Magnetic moments of Mg2SmCo9 (P63/mmc)

The starting structure is that of Mg2SmCu9 (P63/mmc), with Cu replaced by Co.

VASP relaxed the atoms and the lattice in PBE, with PBE PAW potentials (Mg, Co, Sm_3), a 520 eV cutoff, Gaussian smearing of 0.1 eV and 6×6×2 k-points along the computed cell's own vectors. The spins are collinear and spin–orbit coupling is left out, so no moment has an orbital part. An atom's moment is the part within a sphere round it, so the atoms' moments needn't add up to the cell's. In a test, such moments on V to Ni lay typically 0.2 to 0.4 μB from measured ordered moments.

Computing times, on virtual CPUs of a shared server
Method | k-points | Work | Runs | Total CPU time
PBE (VASP) | 6×6×2 | 1 cell of 24 atoms, relaxed | 2 | 1.8 h
A total includes any relaxation, mostly from another method's geometry, and further runs for band edges, spin states, other properties or references, whose cells and meshes can differ.

The 4f electrons of Sm are frozen in the core, as in Sm³⁺, so no computed moment includes theirs. By Hund's rules the free ion has 0.71 μB, from spin and orbit together, and a crystal's field can lower that. The PBE formation energy is against the pure elements, each relaxed by the same method, and has no fitted corrections. In a test on known compounds, such values lay typically 0.05 eV per atom from measured enthalpies, and over 0.18 in one case of ten. It doesn't show whether the crystal is stable against other compounds.

Property | Method and value
Net spin moment of the 24-atom cell, without the 4f electrons of Sm | PBE gives 25.61 μB
Formation energy | PBE gives −0.048 eV/atom
Volume | PBE gives 13.66 Å³ per atom

In PBE the state given has parallel spins, and no gap or one of under 0.1 eV. Its spins started with sizes of 2.5 μB on Co. The crystal was relaxed from a start with parallel spins. No other order was tried, so the true one is left open. The relaxation kept the symmetry of the atoms and their starting spins. Any distortions of under 0.02 Å were then averaged out.

The crystal is hexagonal (P63/mmc). Its 24-atom cell in fractional coordinates:
a, b, c = 4.914, 4.914, 15.67 Å; α, β, γ = 90°, 90°, 120°
Mg 0.3333 0.6667 0.9661
Mg 0.6667 0.3333 0.4661
Mg 0.3333 0.6667 0.5339
Mg 0.6667 0.3333 0.0339
Co 0.6667 0.3333 0.75
Co 0.3333 0.6667 0.25
Co 0.8309 0.6619 0.8775
Co 0.3381 0.1691 0.8775
Co 0 0 0.25
Co 0 0 0.75
Co 0 0 0.5
Co 0 0 0
Co 0.3381 0.1691 0.6225
Co 0.1691 0.3381 0.1225
Co 0.1691 0.8309 0.1225
Co 0.8309 0.1691 0.6225
Co 0.8309 0.6619 0.6225
Co 0.6619 0.8309 0.3775
Co 0.1691 0.3381 0.3775
Co 0.6619 0.8309 0.1225
Co 0.1691 0.8309 0.3775
Co 0.8309 0.1691 0.8775
Sm 0.3333 0.6667 0.75
Sm 0.6667 0.3333 0.25

Spin moments in μB, without the 4f electrons of Sm, in the same order of atoms:
PBE: −0.03 −0.03 −0.03 −0.03 1.50 1.50 1.51 1.51 1.54 1.54 1.56 1.56 1.51 1.51 1.51 1.51 1.51 1.51 1.51 1.51 1.51 1.51 −0.22 −0.22